Relaxed structures: WMoSe2Te2

In strained WMoSe2Te2, one W atom in 4 was replaced by Sb, Ta or Bi. All runs used one cell of 24 atoms, in which the atoms and the lattice normal to the strained plane relaxed.

Sb substituting for W in WMoSe2Te2 (P3m1), under +2.25% of biaxial strain in the (0001) plane, 1 in 4, relaxed in rev-vdW-DF2 (VASP):
{"group": "P3m1", "cell": {"a": 6.926, "c": 13.579}, "sites": [["Mo", "1a", 0, 0, 0.7563], ["Mo", "3d", 0.0002, 0.5001, 0.7556], ["Sb", "1c", "2/3", "1/3", 0.2771], ["Se", "1a", 0, 0, 0.3681], ["Se", "1c", "2/3", "1/3", 0.8734], ["Se", "3d", 0.034, 0.517, 0.3844], ["Se", "3d", 0.1667, 0.3334, 0.874], ["Te", "1a", 0, 0, 0.1196], ["Te", "1c", "2/3", "1/3", 0.6186], ["Te", "3d", 0.0166, 0.5083, 0.1087], ["Te", "3d", 0.1661, 0.3321, 0.6189], ["W", "3d", 0.1702, 0.3405, 0.2539]]}

Ta substituting for W in WMoSe2Te2 (P3m1), under +2.25% of biaxial strain in the (0001) plane, 1 in 4, relaxed in rev-vdW-DF2 (VASP):
{"group": "P3m1", "cell": {"a": 6.926, "c": 13.331}, "sites": [["Mo", "1a", 0, 0, 0.7547], ["Mo", "3d", 0.0001, 0.5001, 0.7549], ["Se", "1a", 0, 0, 0.3768], ["Se", "1c", "2/3", "1/3", 0.8752], ["Se", "3d", 0.0038, 0.5019, 0.3791], ["Se", "3d", 0.1666, 0.3332, 0.8752], ["Ta", "1c", "2/3", "1/3", 0.2595], ["Te", "1a", 0, 0, 0.1192], ["Te", "1c", "2/3", "1/3", 0.6158], ["Te", "3d", 0.0031, 0.5015, 0.1165], ["Te", "3d", 0.1667, 0.3335, 0.6156], ["W", "3d", 0.1678, 0.3355, 0.2583]]}

Bi substituting for W in WMoSe2Te2 (P3m1), under +2.25% of biaxial strain in the (0001) plane, 1 in 4, relaxed in rev-vdW-DF2 (VASP):
{"group": "P3m1", "cell": {"a": 6.926, "c": 13.634}, "sites": [["Bi", "1c", "2/3", "1/3", 0.2731], ["Mo", "1a", 0, 0, 0.7563], ["Mo", "3d", 0.0003, 0.5001, 0.7556], ["Se", "1a", 0, 0, 0.3669], ["Se", "1c", "2/3", "1/3", 0.873], ["Se", "3d", 0.0408, 0.5204, 0.3868], ["Se", "3d", 0.1666, 0.3332, 0.8736], ["Te", "1a", 0, 0, 0.1218], ["Te", "1c", "2/3", "1/3", 0.6191], ["Te", "3d", 0.0218, 0.5109, 0.1066], ["Te", "3d", 0.166, 0.332, 0.6195], ["W", "3d", 0.1724, 0.3449, 0.2544]]}
